Computed properties of Pb3Zn2S3Te2 (R3m)

This crystal was built from Pb3Cd2S3Te2 (R3m; itself made from PbS by substitution) by replacing Cd by Zn.

Method
The DFT code relaxed the cell in HSE06, with the DFT code's soft PAW datasets, plane waves to 420 eV, Gaussian smearing of 0.1 eV. That geometry also served for the hybrid HSE03+SOC. A copy was also relaxed with r2SCAN and the machine-learned potential MACE-MPA-0.

Computing times, on virtual CPUs of a shared AMD EPYC server
Method | k-points | One run
HSE06 | 8×8×8 | 1.9 min on 16 CPUs
r2SCAN | 8×8×8 | 3.6 min on 1 CPU
HSE03+SOC | 5×5×5 | 4.9 min on 16 CPUs
MACE-MPA-0 | n/a | under 1 s on 1 CPU
One run is the wall time to compute the 10-atom cell from scratch, at fixed geometry with those k-points, plus any analysis of its bands, orbitals and charges, which differs between methods.

A machine-learned potential finds that this structure, once disturbed, distorts and gains at least 88 meV per atom. The formation energy's elemental references include the S8 molecule. HSE03 is the screened hybrid HSE with about the range that was first printed for it, which is shorter than HSE06's.

Structure
data_Pb3Zn2S3Te2
_symmetry_space_group_name_H-M 'R3m'
_symmetry_Int_Tables_number 160
_cell_length_a 4.118
_cell_length_b 4.118
_cell_length_c 54.599
_cell_angle_alpha 90
_cell_angle_beta 90
_cell_angle_gamma 120
loop_
_atom_site_label
_atom_site_fract_x
_atom_site_fract_y
_atom_site_fract_z
S1 0 0 0.709
S2 0 0 0.1129
S3 0 0 0.4968
Zn1 0 0 0.792
Zn2 0 0 0.5923
Te1 0 0 0.9052
Te2 0 0 0.2993
Pb1 0 0 0.0005
Pb2 0 0 0.4022
Pb3 0 0 0.1898

Properties
Property | HSE06 | r2SCAN | HSE03+SOC | MACE-MPA-0
Band gap (eV) | 0.70 | 0.19 | 0.20 | n/a
Formation energy (eV/atom) | −0.442 | −0.483 | n/a | −0.380
Volume per atom (Å³) | 26.73 | 25.15 | n/a | 26.77

In HSE06 the gap is indirect.

Stability
At 0 K, MACE-MPA-0 finds it unstable, with imaginary vibration at the zone centre (down to 39i cm⁻¹).